Relaxed structures: Sc2GaAl3N6

A uniaxial stress strained Sc2GaAl3N6 along [100]. Positive strain is tensile. Indices refer to the conventional cell of the ordered crystal (Cm). The atoms and the rest of the lattice relaxed, so that the only stress is the imposed one.

Sc2GaAl3N6 (Cm), relaxed in PBEsol (VASP):
{"group": "Cm", "cell": {"a": 13.207, "b": 2.996, "c": 5.947, "beta": 103.48}, "sites": [["Al", "2a", 0.0004, 0, 0.9965], ["Al", "2a", 0.3394, 0, 0.6687], ["Al", "2a", 0.4974, 0.5, 0.5019], ["Ga", "2a", 0.1616, 0.5, 0.8309], ["N", "2a", 0.1596, 0, 0.0732], ["N", "2a", 0.1648, 0, 0.5977], ["N", "2a", 0.3387, 0.5, 0.4318], ["N", "2a", 0.3408, 0.5, 0.8999], ["N", "2a", 0.4976, 0, 0.7471], ["N", "2a", 0.4998, 0, 0.2523], ["Sc", "2a", 0.1659, 0.5, 0.3423], ["Sc", "2a", 0.3339, 0, 0.1577]]}

Sc2GaAl3N6 (Cm), -1% uniaxial strain along [100], relaxed in PBEsol (VASP):
{"group": "Cm", "cell": {"a": 13.075, "b": 3.003, "c": 5.962, "beta": 103.44}, "sites": [["Al", "2a", 0.0023, 0, 0.4973], ["Al", "2a", 0.1615, 0.5, 0.3316], ["Al", "2a", 0.4996, 0.5, 0.0042], ["Ga", "2a", 0.3374, 0, 0.1688], ["N", "2a", 0.0003, 0.5, 0.7477], ["N", "2a", 0.0023, 0.5, 0.2527], ["N", "2a", 0.1599, 0, 0.1002], ["N", "2a", 0.1611, 0, 0.5681], ["N", "2a", 0.3348, 0.5, 0.4027], ["N", "2a", 0.3405, 0.5, 0.9268], ["Sc", "2a", 0.1661, 0.5, 0.8418], ["Sc", "2a", 0.3341, 0, 0.6581]]}

Sc2GaAl3N6 (Cm), -0.5% uniaxial strain along [100], relaxed in PBEsol (VASP):
{"group": "Cm", "cell": {"a": 13.141, "b": 2.999, "c": 5.955, "beta": 103.46}, "sites": [["Al", "2a", 0.0024, 0, 0.4977], ["Al", "2a", 0.1611, 0.5, 0.3314], ["Al", "2a", 0.4996, 0.5, 0.0038], ["Ga", "2a", 0.3379, 0, 0.1689], ["N", "2a", 0.0003, 0.5, 0.7477], ["N", "2a", 0.0023, 0.5, 0.2528], ["N", "2a", 0.1596, 0, 0.1002], ["N", "2a", 0.1612, 0, 0.5681], ["N", "2a", 0.335, 0.5, 0.4025], ["N", "2a", 0.3405, 0.5, 0.9268], ["Sc", "2a", 0.1661, 0.5, 0.842], ["Sc", "2a", 0.3341, 0, 0.6579]]}

Sc2GaAl3N6 (Cm), +0.5% uniaxial strain along [100], relaxed in PBEsol (VASP):
{"group": "Cm", "cell": {"a": 13.273, "b": 2.992, "c": 5.94, "beta": 103.5}, "sites": [["Al", "2a", 0.0027, 0, 0.4985], ["Al", "2a", 0.1601, 0.5, 0.3311], ["Al", "2a", 0.4996, 0.5, 0.0031], ["Ga", "2a", 0.3389, 0, 0.1693], ["N", "2a", 0.0002, 0.5, 0.7477], ["N", "2a", 0.0024, 0.5, 0.253], ["N", "2a", 0.1588, 0, 0.1001], ["N", "2a", 0.1613, 0, 0.5683], ["N", "2a", 0.3355, 0.5, 0.4022], ["N", "2a", 0.3403, 0.5, 0.9268], ["Sc", "2a", 0.166, 0.5, 0.8425], ["Sc", "2a", 0.3341, 0, 0.6575]]}

Sc2GaAl3N6 (Cm), +1% uniaxial strain along [100], relaxed in PBEsol (VASP):
{"group": "Cm", "cell": {"a": 13.339, "b": 2.988, "c": 5.933, "beta": 103.53}, "sites": [["Al", "2a", 0.0027, 0, 0.4989], ["Al", "2a", 0.1595, 0.5, 0.3309], ["Al", "2a", 0.4997, 0.5, 0.0027], ["Ga", "2a", 0.3396, 0, 0.1695], ["N", "2a", 0.0002, 0.5, 0.7478], ["N", "2a", 0.0023, 0.5, 0.253], ["N", "2a", 0.1583, 0, 0.1001], ["N", "2a", 0.1614, 0, 0.5683], ["N", "2a", 0.3359, 0.5, 0.4021], ["N", "2a", 0.3402, 0.5, 0.9267], ["Sc", "2a", 0.166, 0.5, 0.8428], ["Sc", "2a", 0.3341, 0, 0.6572]]}

Sc2GaAl3N6 (Cm), +1% uniaxial strain along [100], other dimensions held, relaxed in PBEsol (VASP):
{"group": "Cm", "cell": {"a": 13.339, "b": 2.996, "c": 5.95, "beta": 103.61}, "sites": [["Al", "2a", 0.0027, 0, 0.4989], ["Al", "2a", 0.1595, 0.5, 0.3308], ["Al", "2a", 0.4996, 0.5, 0.0027], ["Ga", "2a", 0.3396, 0, 0.1696], ["N", "2a", 0.0002, 0.5, 0.7477], ["N", "2a", 0.0023, 0.5, 0.253], ["N", "2a", 0.1583, 0, 0.1], ["N", "2a", 0.1614, 0, 0.5684], ["N", "2a", 0.3359, 0.5, 0.4022], ["N", "2a", 0.3403, 0.5, 0.9267], ["Sc", "2a", 0.166, 0.5, 0.8429], ["Sc", "2a", 0.3341, 0, 0.6571]]}
